Relaxed structures: Mo3ReS5Se3

One point defect at a time was put into Mo3ReS5Se3: S vacancy (site 1 of 5); S vacancy (site 5 of 5). The perfect cell has 24 atoms. Its lattice was held, and the atoms relaxed.

Mo3ReS5Se3 (Cm), relaxed in r2SCAN+rVV10:
{"group": "Cm", "cell": {"a": 26.001, "b": 3.202, "c": 5.576, "beta": 102.27}, "sites": [["Mo", "2a", 0.1282, 0.5, 0.2932], ["Mo", "2a", 0.1284, 0, 0.7993], ["Mo", "2a", 0.3704, 0.5, 0.182], ["Re", "2a", 0.3701, 0, 0.7224], ["S", "2a", 0.0675, 0.5, 0.9027], ["S", "2a", 0.1882, 0, 0.5227], ["S", "2a", 0.1894, 0.5, 0.0238], ["S", "2a", 0.3079, 0, 0.9738], ["S", "2a", 0.3132, 0.5, 0.4794], ["Se", "2a", 0.0613, 0, 0.3975], ["Se", "2a", 0.4353, 0.5, 0.5989], ["Se", "2a", 0.4402, 0, 0.1043]]}

Mo3ReS5Se3 (Cm), relaxed in rVV10:
{"group": "Cm", "cell": {"a": 26.069, "b": 3.245, "c": 5.651, "beta": 102.36}, "sites": [["Mo", "2a", 0.1301, 0, 0.819], ["Mo", "2a", 0.3712, 0.5, 0.1993], ["Mo", "2a", 0.3714, 0, 0.7057], ["Re", "2a", 0.1305, 0.5, 0.2793], ["S", "2a", 0.1881, 0, 0.5229], ["S", "2a", 0.1934, 0.5, 0.0279], ["S", "2a", 0.3094, 0, 0.9744], ["S", "2a", 0.3107, 0.5, 0.4756], ["S", "2a", 0.4329, 0, 0.0966], ["Se", "2a", 0.0588, 0.5, 0.8959], ["Se", "2a", 0.0636, 0, 0.4012], ["Se", "2a", 0.4395, 0.5, 0.6022]]}

A neutral S vacancy (site 1 of 5) in Mo3ReS5Se3 (Cm), 24-atom cell, relaxed in r2SCAN+rVV10 (doubtful: the cells may differ in a second way, such as a distortion that only some of them made, so their differences needn't come from the stated change):
23
Lattice="0 -6.4049 0 1.1339 -3.2024 -5.4592 11.8767 1.6012 5.2879" pbc="T T T"
S 2.645 -8.035 -4.232
S 2.645 -4.778 -4.236
Mo 3.962 -6.404 -3.017
Mo 3.955 -3.206 -3.002
S 8.347 -6.404 -2.078
S 8.478 -3.203 -2.014
Se 1.92 -6.411 -1.499
Se 1.941 -3.201 -1.529
S 5.054 -6.405 -0.881
Mo 3.378 -4.782 -0.257
Mo 3.384 -1.628 -0.254
Re 9.624 -6.407 -0.098
Re 9.581 -3.195 0.08
S 7.972 -4.84 0.697
S 7.968 -1.561 0.699
Se 11.008 -4.83 1.334
Se 11.015 -1.57 1.338
S 4.523 -4.794 1.867
S 4.526 -1.613 1.871
Mo 8.999 -4.721 2.912
Mo 9.001 -1.682 2.91
Se 10.626 -3.201 4.094
Se 10.489 0 4.1

A neutral S vacancy (site 1 of 5) in Mo3ReS5Se3 (Cm), 24-atom cell, relaxed in rVV10:
23
Lattice="0 -6.4899 0 1.1512 -3.2449 -5.5328 11.897 1.6225 5.3258" pbc="T T T"
S 2.653 -8.137 -4.293
S 2.653 -4.844 -4.293
Mo 3.991 -6.49 -3.061
Mo 3.983 -3.246 -3.049
S 8.41 -6.49 -2.116
S 8.421 -3.243 -2.106
Se 1.935 -3.245 -1.553
Se 1.911 -6.491 -1.526
S 5.096 -6.49 -0.893
Mo 3.401 -4.844 -0.257
Mo 3.401 -1.647 -0.257
Re 9.615 -6.494 -0.053
Re 9.614 -3.24 -0.034
S 7.961 -4.869 0.673
S 7.958 -1.62 0.678
Se 11.066 -4.871 1.329
Se 11.069 -1.618 1.334
S 4.561 -4.857 1.894
S 4.561 -1.634 1.894
Mo 9.006 -4.859 2.925
Mo 9.006 -1.63 2.929
Se 10.607 -3.245 4.118
Se 10.595 0.001 4.119

A neutral S vacancy (site 5 of 5) in Mo3ReS5Se3 (Cm), 24-atom cell, relaxed in rVV10:
23
Lattice="0 -6.4899 0 1.1512 -3.2449 -5.5328 11.897 1.6225 5.3258" pbc="T T T"
S 2.641 -4.868 -4.295
Mo 3.987 -6.51 -3.077
Mo 3.987 -3.226 -3.077
S 8.435 -6.489 -2.106
S 8.427 -3.245 -2.108
Se 1.896 -6.497 -1.554
Se 1.896 -3.239 -1.554
S 5.094 -6.466 -0.906
S 5.094 -3.27 -0.906
Mo 3.391 -1.623 -0.264
Mo 3.393 -4.868 -0.235
Re 9.618 -6.488 -0.029
Re 9.63 -3.246 -0.041
S 7.97 -4.863 0.684
S 7.972 -1.627 0.682
Se 11.081 -4.867 1.337
Se 11.081 -1.622 1.335
S 4.536 -4.868 1.88
S 4.542 -1.623 1.914
Mo 9.022 -4.874 2.933
Mo 9.023 -1.615 2.931
Se 10.606 -3.244 4.129
Se 10.619 0 4.126
